Relaxed structures: WMoSe4

Sheets with different numbers of (100) layers were taken from layered WMoSe4, stacked as in the bulk. Indices refer to the conventional cell of the ordered crystal (Cm). On the hexagonal axes of the simpler crystal in which Mo and W aren't told apart, (100) is of the type {0001}. Each sheet stands free in vacuum, and its atoms and in-plane lattice relaxed.

WMoSe4 (Cm), relaxed in PBE+D3(BJ) (GPAW):
{"group": "Cm", "cell": {"a": 12.826, "b": 3.282, "c": 5.687, "beta": 98.51}, "sites": [["Mo", "2a", 0.0002, 0.5, 0.8325], ["Se", "2a", 0.1322, 0.5, 0.2104], ["Se", "2a", 0.1323, 0, 0.7111], ["Se", "2a", 0.3679, 0.5, 0.6229], ["Se", "2a", 0.3682, 0, 0.1223], ["W", "2a", 0.0003, 0, 0.3345]]}

A sheet of WMoSe4 (Cm), 1 layer, relaxed in PBE+D3(BJ) (GPAW):
6
Lattice="5.6867 0 0 0 3.2823 0 0 0 16.3568" pbc="T T F"
Se 1.894 0 6.497
Se 4.741 1.641 6.498
W 3.786 0 8.177
Mo 0.953 1.641 8.177
Se 1.894 0 9.858
Se 4.741 1.641 9.857

A sheet of WMoSe4 (Cm), 2 layers, relaxed in PBE+D3(BJ) (GPAW):
12
Lattice="5.6859 0 0 0 3.2819 0 0 0 22.7095" pbc="T T F"
Se 1.893 0 6.485
Se 4.74 1.641 6.486
W 3.784 0 8.165
Mo 0.952 1.641 8.165
Se 1.893 0 9.845
Se 4.74 1.641 9.842
Se 3.792 0 12.865
Se 0.946 1.641 12.864
Mo 0.004 0 14.542
W 2.837 1.641 14.541
Se 3.792 0 16.221
Se 0.946 1.641 16.223
